Relaxed structures: SF6

Hydrostatic pressure was applied to SF6. The atoms and the lattice relaxed at each pressure.

SF6 (Im-3m), relaxed in rev-vdW-DF2 (Quantum ESPRESSO) (doubtful: two programs disagree under rev-vdW-DF2):
{"group": "Im-3m", "cell": {"a": 5.813}, "sites": [["F", "12e", 0, 0, 0.2737], ["S", "2a", 0, 0, 0]]}

SF6 (Im-3m), at 2 GPa, relaxed in rev-vdW-DF2 (Quantum ESPRESSO) (doubtful: two programs disagree under rev-vdW-DF2):
{"group": "Im-3m", "cell": {"a": 5.599}, "sites": [["F", "12e", 0, 0, 0.2834], ["S", "2a", 0, 0, 0]]}

SF6 (Im-3m), at 2 GPa, relaxed in r2SCAN+D3(BJ) (VASP) (doubtful: two programs disagree under rev-vdW-DF2):
{"group": "Im-3m", "cell": {"a": 5.523}, "sites": [["F", "12e", 0, 0, 0.2847], ["S", "2a", 0, 0, 0]]}

SF6 (Im-3m), at 4 GPa, relaxed in rev-vdW-DF2 (Quantum ESPRESSO) (doubtful: two programs disagree under rev-vdW-DF2):
{"group": "Im-3m", "cell": {"a": 5.493}, "sites": [["F", "12e", 0, 0, 0.288], ["S", "2a", 0, 0, 0]]}

SF6 (Im-3m), at 4 GPa, relaxed in r2SCAN+D3(BJ) (VASP) (doubtful: two programs disagree under rev-vdW-DF2):
{"group": "Im-3m", "cell": {"a": 5.433}, "sites": [["F", "12e", 0, 0, 0.2888], ["S", "2a", 0, 0, 0]]}

SF6 (Im-3m), at 6 GPa, relaxed in LDA (VASP) (doubtful: the pseudopotential, basis or grid may have caused an error):
{"group": "Im-3m", "cell": {"a": 5.306}, "sites": [["F", "12e", 0, 0, 0.2947], ["S", "2a", 0, 0, 0]]}

SF6 (Im-3m), at 8 GPa, relaxed in rev-vdW-DF2 (Quantum ESPRESSO) (doubtful: two programs disagree under rev-vdW-DF2):
{"group": "Im-3m", "cell": {"a": 5.364}, "sites": [["F", "12e", 0, 0, 0.2936], ["S", "2a", 0, 0, 0]]}
